Relaxed structures: Cu3Ga2

In Cu3Ga2, every Ga atom was replaced by Si, In or Sn. Each began in the structure of Cu3Ga2, and the atoms and the lattice relaxed within its symmetry.

Cu3Ga2 (C2/m), relaxed in r2SCAN:
{"group": "C2/m", "cell": {"a": 8.204, "b": 3.647, "c": 5.91, "beta": 133.58}, "sites": [["Cu", "2a", 0, 0, 0], ["Cu", "4i", 0.0973, 0.5, 0.3953], ["Ga", "4i", 0.2029, 0, 0.7919]]}

Cu3Si2 (C2/m), relaxed in r2SCAN:
{"group": "C2/m", "cell": {"a": 7.813, "b": 3.514, "c": 5.608, "beta": 126.47}, "sites": [["Cu", "2a", 0, 0, 0], ["Cu", "4i", 0.1059, 0.5, 0.4057], ["Si", "4i", 0.1926, 0, 0.7897]]}

Cu3Sn2 (C2/m), unstable to distortion according to a learned potential, relaxed in PBEsol (doubtful):
{"group": "C2/m", "cell": {"a": 8.46, "b": 3.411, "c": 6.489, "beta": 118.04}, "sites": [["Cu", "2a", 0, 0, 0], ["Cu", "4i", 0.0993, 0.5, 0.3996], ["Sn", "4i", 0.186, 0, 0.7711]]}

Cu3Sn2 (C2/m), unstable to distortion according to a learned potential, relaxed in r2SCAN:
{"group": "C2/m", "cell": {"a": 8.475, "b": 3.469, "c": 6.503, "beta": 117.61}, "sites": [["Cu", "2a", 0, 0, 0], ["Cu", "4i", 0.0988, 0.5, 0.4007], ["Sn", "4i", 0.1856, 0, 0.7707]]}

Cu3Si2 (C2/m), held on the lattice of Cu3Ga2, relaxed in PBEsol:
{"group": "C2/m", "cell": {"a": 8.18, "b": 3.635, "c": 5.886, "beta": 133.51}, "sites": [["Cu", "2a", 0, 0, 0], ["Cu", "4i", 0.0986, 0.5, 0.4015], ["Si", "4i", 0.2032, 0, 0.7961]]}

Cu3Si2 (C2/m), held on the lattice of Cu3Ga2, relaxed in r2SCAN:
{"group": "C2/m", "cell": {"a": 8.204, "b": 3.647, "c": 5.91, "beta": 133.58}, "sites": [["Cu", "2a", 0, 0, 0], ["Cu", "4i", 0.0977, 0.5, 0.3996], ["Si", "4i", 0.2014, 0, 0.7968]]}
